Relaxed structures: InGaAs2

One point defect at a time was put into InGaAs2: As vacancy (next to 4 Ga); Ga-on-As antisite (next to 1 Ga and 3 In); Ga-on-As antisite (next to 4 In). The perfect cell has 32 atoms. Its lattice was held, and the atoms relaxed.

InGaAs2 (P3m1), relaxed in PBEsol:
{"group": "P3m1", "cell": {"a": 4.14, "c": 13.697}, "sites": [["As", "1b", "1/3", "2/3", 0.4226], ["As", "1b", "1/3", "2/3", 0.9505], ["As", "1c", "2/3", "1/3", 0.187], ["As", "1c", "2/3", "1/3", 0.6858], ["Ga", "1b", "1/3", "2/3", 0.2432], ["Ga", "1c", "2/3", "1/3", 0.0066], ["In", "1b", "1/3", "2/3", 0.7579], ["In", "1c", "2/3", "1/3", 0.4945]]}

A neutral As vacancy (next to 4 Ga) in InGaAs2 (P3m1), 32-atom cell, relaxed in PBEsol:
31
Lattice="-4.1401 7.1708 0 -4.1401 -7.1708 0 0 0 13.6972" pbc="T T T"
Ga -4.184 -4.87 0.039
Ga -4.097 2.3 0.039
Ga -6.211 -1.252 0.075
Ga -2.07 -1.43 0.696
As -4.067 -4.751 2.514
As -6.21 -1.202 2.542
As -4.212 2.418 2.514
Ga -3.952 -2.245 3.016
Ga -4.328 4.924 3.015
Ga -6.21 1.145 3.37
Ga -2.069 1.725 3.446
As -4.114 -2.343 5.588
As -4.163 4.826 5.587
As -6.21 1.197 5.834
As -2.069 1.247 5.815
In -6.209 -1.249 6.712
In -2.068 -1.224 6.725
In -4.126 -4.681 6.758
In -4.154 2.489 6.758
As -4.177 -4.793 9.408
As -6.21 -1.243 9.373
As -2.07 -1.23 9.36
As -4.102 2.378 9.409
In -6.21 1.176 10.342
In -4.126 -2.404 10.445
In -4.155 4.767 10.445
In -2.07 1.113 10.485
As -6.211 1.137 12.979
As -4.105 -2.454 13.092
As -4.176 4.717 13.093
As -2.07 0.958 13.164

A neutral Ga-on-As antisite (next to 1 Ga and 3 In) in InGaAs2 (P3m1), 32-atom cell, relaxed in PBEsol:
{"group": "P3m1", "cell": {"a": 8.28, "c": 13.697}, "sites": [["As", "1a", 0, 0, 0.9512], ["As", "1b", "1/3", "2/3", 0.1895], ["As", "1b", "1/3", "2/3", 0.6806], ["As", "3d", 0.0026, 0.5013, 0.9503], ["As", "3d", 0.3345, 0.1673, 0.1842], ["As", "3d", 0.3365, 0.1682, 0.6897], ["As", "3d", 0.5031, 0.0061, 0.4231], ["Ga", "1a", 0, 0, 0.239], ["Ga", "1a", 0, 0, 0.4124], ["Ga", "1b", "1/3", "2/3", 0.0093], ["Ga", "3d", 0.3354, 0.1677, 0.0049], ["Ga", "3d", 0.5013, 0.0026, 0.2427], ["In", "1a", 0, 0, 0.7591], ["In", "1b", "1/3", "2/3", 0.488], ["In", "3d", 0.0059, 0.5029, 0.759], ["In", "3d", 0.3247, 0.1623, 0.5004]]}

A neutral Ga-on-As antisite (next to 4 In) in InGaAs2 (P3m1), 32-atom cell, relaxed in PBEsol:
{"group": "P3m1", "cell": {"a": 8.28, "c": 13.697}, "sites": [["As", "1a", 0, 0, 0.1882], ["As", "1c", "2/3", "1/3", 0.4255], ["As", "1c", "2/3", "1/3", 0.9468], ["As", "3d", 0.0056, 0.5028, 0.6865], ["As", "3d", 0.167, 0.334, 0.4194], ["As", "3d", 0.1676, 0.3353, 0.9538], ["As", "3d", 0.5013, 0.0026, 0.1868], ["Ga", "1a", 0, 0, 0.0085], ["Ga", "1a", 0, 0, 0.6753], ["Ga", "1c", "2/3", "1/3", 0.2463], ["Ga", "3d", 0.1679, 0.3357, 0.2414], ["Ga", "3d", 0.5017, 0.0033, 0.0073], ["In", "1a", 0, 0, 0.4908], ["In", "1c", "2/3", "1/3", 0.7528], ["In", "3d", 0.0031, 0.5016, 0.4943], ["In", "3d", 0.1619, 0.3238, 0.763]]}
